Relaxed structures: BaSrTi2O6

Biaxial strain was applied to BaSrTi2O6 in the (001) plane. Positive strain is tensile. Indices refer to the conventional cell of the ordered crystal (Amm2). On the tetragonal axes of the simpler crystal in which Sr and Ba aren't told apart, (001) is of the type {001}. The atoms and the rest of the lattice relaxed, so that the only stress is the imposed one.

BaSrTi2O6 (Amm2), -3% biaxial strain in the (001) plane, relaxed in PBE (VASP):
{"group": "Amm2", "cell": {"a": 3.837, "b": 7.677, "c": 9.164}, "sites": [["Ba", "2b", 0.5, 0, 0.5465], ["O", "2a", 0, 0, 0.2906], ["O", "2a", 0, 0, 0.7517], ["O", "4d", 0, 0.2212, 0.0079], ["O", "4e", 0.5, 0.249, 0.2711], ["Sr", "2b", 0.5, 0, 0.0887], ["Ti", "4d", 0, 0.2404, 0.8131]]}

BaSrTi2O6 (Amm2), -1.5% biaxial strain in the (001) plane, relaxed in PBE (VASP):
{"group": "Amm2", "cell": {"a": 3.897, "b": 7.796, "c": 8.675}, "sites": [["Ba", "2b", 0.5, 0, 0.5433], ["O", "2a", 0, 0, 0.2862], ["O", "2a", 0, 0, 0.7626], ["O", "4d", 0, 0.2296, 0.0156], ["O", "4e", 0.5, 0.2476, 0.2745], ["Sr", "2b", 0.5, 0, 0.0734], ["Ti", "4d", 0, 0.244, 0.808]]}

BaSrTi2O6 (Amm2), +1.5% biaxial strain in the (001) plane, relaxed in PBE (VASP):
{"group": "Amm2", "cell": {"a": 4.015, "b": 8.034, "c": 8.063}, "sites": [["Ba", "2b", 0.5, 0, 0.54], ["O", "2a", 0, 0, 0.2778], ["O", "2a", 0, 0, 0.7838], ["O", "4d", 0, 0.2455, 0.0271], ["O", "4e", 0.5, 0.2481, 0.2805], ["Sr", "2b", 0.5, 0, 0.0485], ["Ti", "4d", 0, 0.2487, 0.7982]]}

BaSrTi2O6 (Amm2), +3% biaxial strain in the (001) plane, relaxed in PBE (VASP):
{"group": "Amm2", "cell": {"a": 4.075, "b": 8.152, "c": 7.929}, "sites": [["Ba", "2b", 0.5, 0, 0.5391], ["O", "2a", 0, 0, 0.2752], ["O", "2a", 0, 0, 0.7892], ["O", "4d", 0, 0.25, 0.5294], ["O", "4e", 0.5, 0.2485, 0.2819], ["Sr", "2b", 0.5, 0, 0.0446], ["Ti", "4d", 0, 0.2492, 0.7954]]}

BaSrTi2O6 (Amm2), +3% biaxial strain in the (001) plane, other dimensions held, relaxed in PBE (VASP):
{"group": "Amm2", "cell": {"a": 4.075, "b": 8.152, "c": 8.277}, "sites": [["Ba", "2b", 0.5, 0, 0.5424], ["O", "2a", 0, 0, 0.2779], ["O", "2a", 0, 0, 0.7783], ["O", "4d", 0, 0.2436, 0.021], ["O", "4e", 0.5, 0.2471, 0.2778], ["Sr", "2b", 0.5, 0, 0.061], ["Ti", "4d", 0, 0.2469, 0.8022]]}
